Orthorhombic FeSbI from first principles

This crystal was derived from FeAsI (Pmn21; itself made from FeTe2 by substitution) by replacing As by Sb.

Method
Our DFT code relaxed the cell in PBEsol, with our DFT code's soft PAW datasets, plane waves to 420 eV, Gaussian smearing of 0.02 eV. That geometry also served for G0W0@PBEsol (VASP). A copy was also relaxed with PBEsol+U (VASP; U = 4.3 eV on Fe d) and the machine-learned potential SevenNet-0.

Computing times, on virtual CPUs of a shared Intel Xeon (Granite Rapids) server
Method | k-points | One run
PBEsol (our DFT code) | 7×5×4 | 62 s on 1 CPU
PBEsol+U (VASP) | 7×5×4 | not given
r2SCAN (our DFT code) | 7×5×4 | 76 s on 1 CPU
HSE06 (VASP) | 4×3×3 | not given
G0W0@PBEsol (VASP) | 3×2×2 | not given
SevenNet-0 | n/a | under 1 s on 1 CPU
One run is the wall time to compute the 6-atom cell from scratch, at fixed geometry with those k-points, plus any analysis of its bands, orbitals and charges, which differs between methods.

The G0W0@PBEsol k-mesh misses a band edge, which was reached by a step of 0.45 eV along the PBEsol bands. The properties listed below are for a state with no moment on Fe. Spin-orbit coupling is left out of the properties listed below, though the crystal holds I. The formation energy's elemental references include the I2 molecule.

Structure
The crystal is orthorhombic (Pmn21). Its primitive cell in extended XYZ format, in Å:
6
Lattice="3.8063 0 0 0 5.4086 0 0 0 6.1764" pbc="T T T"
Fe 0 4.096 0.041
Fe 1.903 1.312 3.129
Sb 0 5.392 2.166
Sb 1.903 0.016 5.254
I 0 2.845 3.97
I 1.903 2.563 0.882

Fe has 3 I at 2.57 to 2.58 and 3 Sb at 2.49 to 2.51 Å.

Properties
Property | PBEsol | G0W0@PBEsol | PBEsol+U | SevenNet-0
Band gap (eV) | 0.23 | 0.58 | 0.27 | n/a
Formation energy (eV/atom) | −0.081 | n/a | n/a | 0.089
Volume per atom (Å³) | 21.19 | n/a | 21.52 | 22.55
Bulk modulus (GPa) | 85 | n/a | 72 | 56
Shear modulus (GPa) | 62 | n/a | 56 | 33
Debye temperature from elasticity (K) | 331 | n/a | 315 | 245

The hybrid HSE06 in the program VASP disagrees on the band gap, giving 0.98 eV.

Stability
At 0 K, PBEsol finds no imaginary vibration at the zone centre.